Relaxed structures: Ca4Bi6O13

Hydrostatic pressure was applied to Ca4Bi6O13. The atoms and the lattice relaxed at each pressure.

Ca4Bi6O13 (Amm2), at 5 GPa, relaxed in HSE06:
{"group": "Amm2", "cell": {"a": 7.124, "b": 16.95, "c": 5.82}, "sites": [["Bi", "4c", 0.2751, 0, 0.1329], ["Bi", "4d", 0, 0.1078, 0.6635], ["Bi", "4e", 0.5, 0.1101, 0.6573], ["Ca", "8f", 0.2466, 0.2152, 0.2177], ["O", "2a", 0, 0, 0.0452], ["O", "4d", 0, 0.2165, 0.5022], ["O", "4e", 0.5, 0.2202, 0.5144], ["O", "8f", 0.2416, 0.1494, 0.8645], ["O", "8f", 0.2697, 0.0886, 0.3747]]}

Ca4Bi6O13 (Amm2), at 5 GPa, relaxed in PBEsol:
{"group": "Amm2", "cell": {"a": 7.089, "b": 16.754, "c": 5.808}, "sites": [["Bi", "4c", 0.2756, 0, 0.1261], ["Bi", "4d", 0, 0.106, 0.6592], ["Bi", "4e", 0.5, 0.1083, 0.6583], ["Ca", "8f", 0.2471, 0.216, 0.2201], ["O", "2a", 0, 0, 0.0209], ["O", "4d", 0, 0.2193, 0.5059], ["O", "4e", 0.5, 0.2211, 0.5125], ["O", "8f", 0.2459, 0.1473, 0.8713], ["O", "8f", 0.2622, 0.0892, 0.3756]]}

Ca4Bi6O13 (Amm2), at 5 GPa, relaxed in r2SCAN:
{"group": "Amm2", "cell": {"a": 7.128, "b": 16.921, "c": 5.828}, "sites": [["Bi", "4c", 0.2753, 0, 0.1309], ["Bi", "4d", 0, 0.1071, 0.6618], ["Bi", "4e", 0.5, 0.1097, 0.6579], ["Ca", "8f", 0.2467, 0.2155, 0.2184], ["O", "2a", 0, 0, 0.038], ["O", "4d", 0, 0.2175, 0.5034], ["O", "4e", 0.5, 0.2207, 0.513], ["O", "8f", 0.2432, 0.1489, 0.8669], ["O", "8f", 0.2664, 0.089, 0.3751]]}

Ca4Bi6O13 (Amm2), at 10 GPa, relaxed in HSE06:
{"group": "Amm2", "cell": {"a": 7.05, "b": 16.577, "c": 5.728}, "sites": [["Bi", "4c", 0.2776, 0, 0.1229], ["Bi", "4d", 0, 0.105, 0.6599], ["Bi", "4e", 0.5, 0.1078, 0.6576], ["Ca", "8f", 0.2465, 0.2158, 0.2194], ["O", "2a", 0, 0, 0.0424], ["O", "4d", 0, 0.2169, 0.5029], ["O", "4e", 0.5, 0.2208, 0.5156], ["O", "8f", 0.2408, 0.1468, 0.8692], ["O", "8f", 0.2702, 0.0883, 0.3747]]}

Ca4Bi6O13 (Amm2), at 10 GPa, relaxed in PBEsol:
{"group": "Amm2", "cell": {"a": 7.024, "b": 16.394, "c": 5.721}, "sites": [["Bi", "4c", 0.2785, 0, 0.6859], ["Bi", "4d", 0, 0.1034, 0.2249], ["Bi", "4e", 0.5, 0.1064, 0.2268], ["Ca", "8f", 0.2469, 0.2166, 0.7906], ["O", "2a", 0, 0, 0.5912], ["O", "4d", 0, 0.2196, 0.0746], ["O", "4e", 0.5, 0.222, 0.0824], ["O", "8f", 0.2444, 0.145, 0.4446], ["O", "8f", 0.264, 0.0888, 0.9452]]}

Ca4Bi6O13 (Amm2), at 10 GPa, relaxed in r2SCAN:
{"group": "Amm2", "cell": {"a": 7.06, "b": 16.552, "c": 5.736}, "sites": [["Bi", "4c", 0.2779, 0, 0.1212], ["Bi", "4d", 0, 0.1043, 0.6583], ["Bi", "4e", 0.5, 0.1076, 0.6577], ["Ca", "8f", 0.2465, 0.2162, 0.2199], ["O", "2a", 0, 0, 0.0381], ["O", "4d", 0, 0.2177, 0.5035], ["O", "4e", 0.5, 0.2214, 0.514], ["O", "8f", 0.2418, 0.1465, 0.8713], ["O", "8f", 0.2679, 0.0887, 0.3753]]}

Ca4Bi6O13 (Amm2), at 15 GPa, relaxed in HSE06:
{"group": "Amm2", "cell": {"a": 6.993, "b": 16.3, "c": 5.649}, "sites": [["Bi", "4c", 0.2795, 0, 0.6846], ["Bi", "4d", 0, 0.103, 0.2257], ["Bi", "4e", 0.5, 0.1064, 0.2272], ["Ca", "8f", 0.2464, 0.2162, 0.7896], ["O", "2a", 0, 0, 0.6122], ["O", "4d", 0, 0.2172, 0.0718], ["O", "4e", 0.5, 0.2213, 0.0848], ["O", "8f", 0.2398, 0.1453, 0.4416], ["O", "8f", 0.2709, 0.0881, 0.9443]]}

Ca4Bi6O13 (Amm2), at 15 GPa, relaxed in PBEsol:
{"group": "Amm2", "cell": {"a": 6.974, "b": 16.127, "c": 5.645}, "sites": [["Bi", "4c", 0.2807, 0, 0.1101], ["Bi", "4d", 0, 0.1018, 0.6531], ["Bi", "4e", 0.5, 0.1054, 0.6579], ["Ca", "8f", 0.2467, 0.217, 0.2224], ["O", "2a", 0, 0, 0.0257], ["O", "4d", 0, 0.2198, 0.5045], ["O", "4e", 0.5, 0.2228, 0.5132], ["O", "8f", 0.2429, 0.1438, 0.8784], ["O", "8f", 0.2654, 0.0886, 0.3767]]}

Ca4Bi6O13 (Amm2), at 15 GPa, relaxed in r2SCAN:
{"group": "Amm2", "cell": {"a": 7.007, "b": 16.278, "c": 5.659}, "sites": [["Bi", "4c", 0.2799, 0, 0.6832], ["Bi", "4d", 0, 0.1025, 0.2242], ["Bi", "4e", 0.5, 0.1063, 0.227], ["Ca", "8f", 0.2464, 0.2166, 0.7899], ["O", "2a", 0, 0, 0.6095], ["O", "4d", 0, 0.218, 0.0721], ["O", "4e", 0.5, 0.2221, 0.0831], ["O", "8f", 0.2405, 0.145, 0.4435], ["O", "8f", 0.269, 0.0884, 0.9449]]}

Ca4Bi6O13 (Amm2), at 20 GPa, relaxed in HSE06:
{"group": "Amm2", "cell": {"a": 6.947, "b": 16.077, "c": 5.58}, "sites": [["Bi", "4c", 0.2811, 0, 0.1097], ["Bi", "4d", 0, 0.1017, 0.6539], ["Bi", "4e", 0.5, 0.1055, 0.6587], ["Ca", "8f", 0.2463, 0.2166, 0.2213], ["O", "2a", 0, 0, 0.0457], ["O", "4d", 0, 0.2176, 0.5021], ["O", "4e", 0.5, 0.2219, 0.5155], ["O", "8f", 0.2388, 0.1443, 0.875], ["O", "8f", 0.2717, 0.0879, 0.3757]]}

Ca4Bi6O13 (Amm2), at 20 GPa, relaxed in PBEsol:
{"group": "Amm2", "cell": {"a": 6.933, "b": 15.911, "c": 5.576}, "sites": [["Bi", "4c", 0.2824, 0, 0.6738], ["Bi", "4d", 0, 0.1006, 0.2198], ["Bi", "4e", 0.5, 0.1047, 0.2274], ["Ca", "8f", 0.2465, 0.2173, 0.7921], ["O", "2a", 0, 0, 0.5995], ["O", "4d", 0, 0.2201, 0.0725], ["O", "4e", 0.5, 0.2236, 0.0817], ["O", "8f", 0.2414, 0.1431, 0.4495], ["O", "8f", 0.2668, 0.0884, 0.9464]]}

Ca4Bi6O13 (Amm2), at 20 GPa, relaxed in r2SCAN:
{"group": "Amm2", "cell": {"a": 6.964, "b": 16.056, "c": 5.591}, "sites": [["Bi", "4c", 0.2815, 0, 0.6775], ["Bi", "4d", 0, 0.1012, 0.2215], ["Bi", "4e", 0.5, 0.1055, 0.2275], ["Ca", "8f", 0.2462, 0.2169, 0.7907], ["O", "2a", 0, 0, 0.6131], ["O", "4d", 0, 0.2184, 0.0712], ["O", "4e", 0.5, 0.2228, 0.0827], ["O", "8f", 0.2394, 0.144, 0.4458], ["O", "8f", 0.2699, 0.0882, 0.9456]]}
